Relaxed structures: SrAg5

The amount of K in SrAg5 was varied, by putting it in place of one Sr atom in cells of 36 and 24 atoms. In each cell the atoms and the lattice relaxed.

SrAg5 (P6/mmm), relaxed in PBE (VASP):
{"group": "P6/mmm", "cell": {"a": 5.753, "c": 4.673}, "sites": [["Ag", "2c", "1/3", "2/3", 0], ["Ag", "3g", 0, 0.5, 0.5], ["Sr", "1a", 0, 0, 0]]}

K substituting for Sr in SrAg5 (P6/mmm), 16.7% K, relaxed in PBE (VASP):
{"group": "P6/mmm", "cell": {"a": 9.938, "c": 9.405}, "sites": [["Ag", "6i", 0, 0.5, 0.2499], ["Ag", "6j", 0, 0.3338, 0], ["Ag", "6k", 0, 0.3327, 0.5], ["Ag", "12o", 0.1679, 0.3358, 0.2504], ["K", "1a", 0, 0, 0], ["Sr", "1b", 0, 0, 0.5], ["Sr", "2c", "1/3", "2/3", 0], ["Sr", "2d", "1/3", "2/3", 0.5]]}

K substituting for Sr in SrAg5 (P6/mmm), 25% K, relaxed in PBE (VASP):
{"group": "Fmmm", "cell": {"a": 9.292, "b": 11.577, "c": 20.004}, "sites": [["Ag", "8d", 0.25, 0, 0.25], ["Ag", "8e", 0.25, 0.25, 0], ["Ag", "8i", 0, 0, 0.1673], ["Ag", "8i", 0, 0, 0.3339], ["Ag", "16m", 0, 0.248, 0.4163], ["Ag", "32p", 0.2499, 0.1261, 0.1263], ["K", "4a", 0, 0, 0], ["Sr", "4b", 0, 0, 0.5], ["Sr", "8c", 0, 0.25, 0.25]]}
